Relaxed structures: In2SeS

Sheets with different numbers of (100) layers were taken from layered In2SeS, stacked as in the bulk. Indices refer to the conventional cell of the ordered crystal (Cm). On the hexagonal axes of the simpler crystal in which S and Se aren't told apart, (100) is of the type {0001}. Each sheet stands free in vacuum, and its atoms and in-plane lattice relaxed.

In2SeS (Cm), relaxed in PBE+D3(BJ) (GPAW):
{"group": "Cm", "cell": {"a": 16.485, "b": 3.948, "c": 13.671, "beta": 97.95}, "sites": [["In", "2a", 0.0019, 0, 0.4961], ["In", "2a", 0.0021, 0.5, 0.7542], ["In", "2a", 0.0029, 0.5, 0.2482], ["In", "2a", 0.0029, 0, 0.003], ["In", "2a", 0.3317, 0, 0.7242], ["In", "2a", 0.3319, 0.5, 0.9761], ["In", "2a", 0.3321, 0.5, 0.4688], ["In", "2a", 0.3321, 0, 0.219], ["S", "2a", 0.0724, 0, 0.8486], ["S", "2a", 0.0731, 0, 0.3423], ["S", "2a", 0.0748, 0.5, 0.0953], ["S", "2a", 0.2601, 0, 0.0434], ["Se", "2a", 0.081, 0.5, 0.5972], ["Se", "2a", 0.2506, 0.5, 0.2883], ["Se", "2a", 0.251, 0.5, 0.7956], ["Se", "2a", 0.2531, 0, 0.5419]]}

A sheet of In2SeS (Cm), 1 layer, relaxed in PBE+D3(BJ) (GPAW):
16
Lattice="3.9376 0 0 0 13.6236 0 0 0 18.4072" pbc="T T F"
Se 1.969 5.676 6.464
S 0 2.233 6.631
S 0 9.119 6.624
S 1.969 12.49 6.609
In 1.969 3.368 7.784
In 0 6.855 7.789
In 1.969 10.238 7.782
In 0 13.596 7.785
In 1.969 3.382 10.573
In 0 6.841 10.576
In 1.969 10.25 10.568
In 0 13.583 10.573
S 1.969 12.489 11.743
Se 0 2.232 11.914
Se 1.969 5.673 11.896
Se 0 9.123 11.919

A sheet of In2SeS (Cm), 2 layers, relaxed in PBE+D3(BJ) (GPAW):
32
Lattice="3.942 0 0 0 13.6401 0 0 0 26.6029" pbc="T T F"
Se 1.971 5.673 6.44
S 0 2.221 6.634
S 0 9.141 6.619
S 1.971 12.506 6.62
In 1.971 3.368 7.77
In 0 6.862 7.754
In 1.971 10.25 7.787
In 0 13.604 7.799
In 0 6.854 10.536
In 1.971 3.384 10.556
In 1.971 10.265 10.575
In 0 13.583 10.59
Se 1.971 5.689 11.847
S 1.971 12.497 11.763
Se 0 2.235 11.89
Se 0 9.12 11.899
Se 0 4.552 14.716
S 1.971 1.108 14.835
S 1.971 7.986 14.837
S 0 11.369 14.792
In 0 2.227 15.998
In 1.971 5.735 16.027
In 0 9.12 15.973
In 1.971 12.476 15.959
In 1.971 12.464 18.749
In 0 2.245 18.786
In 1.971 5.717 18.809
In 0 9.129 18.761
S 0 11.374 19.922
Se 1.971 1.086 20.114
Se 0 4.537 20.115
Se 1.971 8.014 20.123
